RbNa3Mn2F12 (P-4m2)

The starting structure is that of RbK3Mn2F12 (P-4m2), with K replaced by Na.

Method
VASP relaxed the atoms and the lattice in PBE+U, with PBE PAW potentials (F, Na_pv, Mn_pv, Rb_sv), a 520 eV cutoff, Gaussian smearing of 0.05 eV, U = 3.9 eV on Mn d and 4×4×3 k-points along the computed cell's own vectors. r2SCAN was run once at that geometry, with no U, from the same starting spins. The spins are collinear and spin–orbit coupling is left out, so no moment has an orbital part. An atom's moment is the part within a sphere round it, so the atoms' moments needn't add up to the cell's. In a test, such moments on V to Ni lay typically 0.2 to 0.4 μB from measured ordered moments. In a test, a search of spin orders like the one below ended with antiparallel spins for three in four known antiferromagnets, and with parallel ones for seven in eight ferromagnets.

Computing times, on virtual CPUs of a shared server
Method | k-points | Work | Runs | Total CPU time
PBE+U (VASP) | 4×4×3 | 1 cell of 18 atoms, relaxed | 3 | 41 min
r2SCAN (VASP) | 4×4×3 | 1 cell of 18 atoms, fixed geometry | 1 | 43 min
A total includes any relaxation, mostly from another method's geometry, and further runs for band edges, spin states, other properties or references, whose cells and meshes can differ.

A machine-learned potential finds that the relaxed structure, once disturbed, distorts and gains about 43 meV per atom or more. The PBE+U formation energy is against the pure elements, each relaxed by the same method but with no U on Mn. It includes the fitted corrections of Wang et al. (2021) that the Materials Project uses: −0.462 eV for each F and −1.668 eV for each Mn. In a test on known compounds, such values lay typically 0.05 eV per atom from measured enthalpies, and over 0.18 in one case of ten. It doesn't show whether the crystal is stable against other compounds.

Structure
The crystal is tetragonal, P-4m2 (No. 115), with a = 5.731 Å, c = 8.027 Å. These and the sites are of the conventional cell, and the computed one has 18 atoms.

Element | Site | Position | Spin moment in PBE+U (μB) | Spin moment in r2SCAN (μB)
F | 2g | 0, 1/2, 0.4626 | 0.00 | 0.02
F | 2g | 0, 1/2, 0.0051 | 0.00 | 0.02
F | 8l | 0.2245, 0.2706, 0.2306 | 0.00 | 0.02
Na | 1a | 0, 0, 0 | 0.00 | 0.00
Na | 1b | 1/2, 1/2, 0 | 0.00 | 0.00
Na | 1d | 0, 0, 1/2 | 0.00 | 0.00
Mn | 2g | 0, 1/2, 0.2316 | 2.97 | 2.82
Rb | 1c | 1/2, 1/2, 1/2 | 0.00 | 0.00

Results
Property | Method and value
Net spin moment of the 18-atom cell | PBE+U gives 6.00 μB, r2SCAN gives 6.01 μB
Formation energy | PBE+U gives −2.795 eV/atom
Volume | PBE+U gives 14.65 Å³ per atom

In PBE+U the state given has parallel spins, and a gap at the computed k-points. Its spins started with sizes of 5 μB on Mn. The crystal was first relaxed from a start with parallel spins, and one other pattern of signs was then tried at that geometry. The first state is the one given. The other had antiparallel spins that cancel, and lay within 1 meV per atom of Mn of it, above or below. So small a difference leaves the true order open. The relaxation kept the symmetry of the atoms and their starting spins. Any distortions of under 0.02 Å were then averaged out.